Orthorhombic Sr4Fe6SbO12 from first principles

The starting structure is that of Sr4Al6O12Te (I-43m), with Al replaced by Fe, and Te replaced by Sb.

Method
VASP relaxed the atoms and the lattice in PBE+U, with PBE PAW potentials (O, Fe_pv, Sr_sv, Sb), a 520 eV cutoff, Gaussian smearing of 0.05 eV, U = 5.3 eV on Fe d and 3×3×3 k-points along the computed cell's own vectors. r2SCAN was run once at that geometry, with no U, from the same starting spins. The spins are collinear and spin–orbit coupling is left out, so no moment has an orbital part. An atom's moment is the part within a sphere round it, so the atoms' moments needn't add up to the cell's. In a test, such moments on V to Ni lay typically 0.2 to 0.4 μB from measured ordered moments. In a test, a search of spin orders like the one below ended with antiparallel spins for three in four known antiferromagnets, and with parallel ones for seven in eight ferromagnets.

Computing times, on virtual CPUs of a shared server
Method | k-points | Work | Runs | Total CPU time
PBE+U (VASP) | 3×3×3 | 1 cell of 23 atoms, relaxed | 11 | 4.2 h
r2SCAN (VASP) | 3×3×3 | 1 cell of 23 atoms, fixed geometry | 1 | 6.1 h
A total includes any relaxation, mostly from another method's geometry, and further runs for band edges, spin states, other properties or references, whose cells and meshes can differ.

The relaxed crystal lies within 0.1 Å of the higher symmetry I-42m. In a test of crystals so near a higher symmetry, about one in twenty had stopped over 1 meV per atom short of its minimum. In a metal, r2SCAN tends to overstate moments. The PBE+U formation energy is against the pure elements, each relaxed by the same method but with no U on Fe. It includes the fitted corrections of Wang et al. (2021) that the Materials Project uses: −0.687 eV for each O and −2.256 eV for each Fe. In a test on known compounds, such values lay typically 0.05 eV per atom from measured enthalpies, and over 0.18 in one case of ten. It doesn't show whether the crystal is stable against other compounds.

Structure
The crystal is orthorhombic (Fmm2). Its 23-atom cell in JSON:
{"lattice_angstrom": [[-4.886, 4.886, 5.0026], [4.886, -4.886, 5.0026], [4.9012, 4.9012, -5.0026]], "species": ["O", "O", "O", "O", "O", "O", "O", "O", "O", "O", "O", "O", "Fe", "Fe", "Fe", "Fe", "Fe", "Fe", "Sr", "Sr", "Sr", "Sr", "Sb"], "fractional": [[0.9994, 0.5969, 0.2831], [0.4026, 0.4026, 0.6907], [0.0004, 0.2867, 0.5948], [0.2867, 0.0004, 0.5948], [0.7164, 0.3139, 0.7169], [0.3139, 0.7164, 0.7169], [0.7119, 0.7119, 0.3093], [0.5954, 0.2864, 0.0], [0.2864, 0.5954, 0.0], [0.4057, 0.6919, 0.4052], [0.5969, 0.9994, 0.2831], [0.6919, 0.4057, 0.4052], [0.2477, 0.4989, 0.7487], [0.7502, 0.499, 0.2513], [0.2503, 0.7503, 0.5], [0.7503, 0.2503, 0.5], [0.4989, 0.2477, 0.7487], [0.499, 0.7502, 0.2513], [0.5988, 0.5988, 0.6074], [0.4012, 0.0047, 0.0], [0.9914, 0.9914, 0.3926], [0.0047, 0.4012, 0.0], [0.0001, 0.0001, 0.0]]}

Spin moments in μB, in the same order of atoms:
PBE+U: 0.23 0.00 −0.01 0.01 −0.23 0.23 0.00 0.00 0.00 0.01 −0.23 −0.01 4.17 4.17 4.20 −4.20 −4.17 −4.17 0.00 0.00 0.00 0.00 0.00
r2SCAN: −0.30 0.00 0.01 −0.01 0.31 −0.30 0.00 0.00 0.00 −0.01 0.31 0.01 −3.91 −3.91 −3.96 3.96 3.91 3.91 0.00 0.01 0.00 0.01 0.31

Results
Net spin moment of the 23-atom cell: PBE+U gives 0.00 μB, r2SCAN gives 1.00 μB
Formation energy: PBE+U gives −2.001 eV/atom
Volume: PBE+U gives 20.83 Å³ per atom

In PBE+U the state given has antiparallel spins that cancel, and no gap or one of under 0.1 eV. Its spins started with sizes of 5 μB on Fe. The crystal was first relaxed from a start with parallel spins, and two other patterns of signs were then tried at that geometry. The lower lay 158 meV per atom of Fe below the first state, so it was relaxed in its turn and is the one given. The first had parallel spins, with a net moment of 29.00 μB for this cell. An order that wasn't tried may lie lower. The relaxation kept the symmetry of the atoms and their starting spins. Any distortions of under 0.02 Å were then averaged out. The crystal started in the space group I-43m and ended in Fmm2. That change may belong to this one state at 0 K, and need not be seen in a sample. r2SCAN reached another spin state than PBE+U did.